Relaxed structures: ZrSSe

Sheets with different numbers of (0001) layers were taken from layered ZrSSe, stacked as in the bulk. Indices refer to the conventional cell of the ordered crystal (R3m). Each sheet stands free in vacuum, and its atoms and in-plane lattice relaxed.

ZrSSe (R3m), relaxed in PBE+D3(BJ) (GPAW):
{"group": "R3m", "cell": {"a": 3.589, "c": 18.367}, "sites": [["S", "3a", 0, 0, 0.2469], ["Se", "3a", 0, 0, 0.424], ["Zr", "3a", 0, 0, 0.9951]]}
